Relaxed structures: InB2N3

Sheets with different numbers of (0001) layers were taken from layered InB2N3, stacked as in the bulk. Indices refer to the conventional cell of the ordered crystal (R-3c). Each sheet stands free in vacuum, and its atoms and in-plane lattice relaxed.

A sheet of InB2N3 (R-3c), 1 layer, relaxed in rev-vdW-DF2 (VASP):
6
Lattice="4.8965 0 0 -2.4483 4.2405 0 0 0 13.037" pbc="T T F"
B 0 0 6.519
N 1.432 0.346 6.519
N 3.881 1.067 6.519
B 2.448 1.414 6.519
In 0 2.827 6.519
N 2.032 2.827 6.519

A sheet of InB2N3 (R-3c), 2 layers, relaxed in rev-vdW-DF2 (VASP):
12
Lattice="4.8959 0 0 -2.448 4.24 0 0 0 16.2322" pbc="T T F"
B 0 0 6.471
N 1.431 0.346 6.513
N 3.881 1.067 6.513
B 2.448 1.413 6.497
N 2.032 2.828 6.513
In 0 2.827 6.705
In 0 0 9.528
B 2.448 1.413 9.735
N 1.015 1.76 9.719
N -1.431 2.481 9.719
N 0.416 4.239 9.719
B 0 2.827 9.762

A sheet of InB2N3 (R-3c), 3 layers, relaxed in rev-vdW-DF2 (VASP):
18
Lattice="4.8994 0 0 -2.4497 4.243 0 0 0 19.4274" pbc="T T F"
B 0 0 6.468
N 1.432 0.347 6.498
N 3.883 1.067 6.498
B 2.45 1.414 6.485
N 2.034 2.829 6.498
In 0 2.829 6.633
In 0 0 9.714
N 2.861 0 9.714
B 2.45 1.414 9.688
N 1.019 1.765 9.714
N -1.431 2.478 9.714
B 0 2.829 9.739
In 2.45 1.414 12.794
N -0.415 1.413 12.929
B 0 2.829 12.943
N 1.433 3.176 12.929
N -1.018 3.896 12.929
B 0 0 12.959
